Relaxed structures: GeSi3

In GeSi3, every Ge atom was replaced by C or Sn. Each began in the structure of GeSi3, and the atoms and the lattice relaxed within its symmetry.

GeSi3 (R-3m), relaxed in LDA (GPAW):
{"group": "R-3m", "cell": {"a": 7.721, "c": 9.448}, "sites": [["Ge", "6c", 0, 0, 0.1278], ["Si", "18h", 0.0036, 0.5018, 0.1242]]}

CSi3 (R-3m), relaxed in LDA (GPAW):
{"group": "R-3m", "cell": {"a": 6.956, "c": 8.347}, "sites": [["C", "6c", 0, 0, 0.1017], ["Si", "18h", 0.0352, 0.5176, 0.8628]]}

SnSi3 (R-3m), relaxed in LDA (GPAW):
{"group": "R-3m", "cell": {"a": 8.028, "c": 9.762}, "sites": [["Si", "18h", 0.015, 0.5075, 0.1218], ["Sn", "6c", 0, 0, 0.1365]]}

SnSi3 (R-3m), held on the lattice of GeSi3, relaxed in LDA (GPAW):
{"group": "R-3m", "cell": {"a": 7.721, "c": 9.446}, "sites": [["Si", "18h", 0.0162, 0.5081, 0.1212], ["Sn", "6c", 0, 0, 0.1371]]}
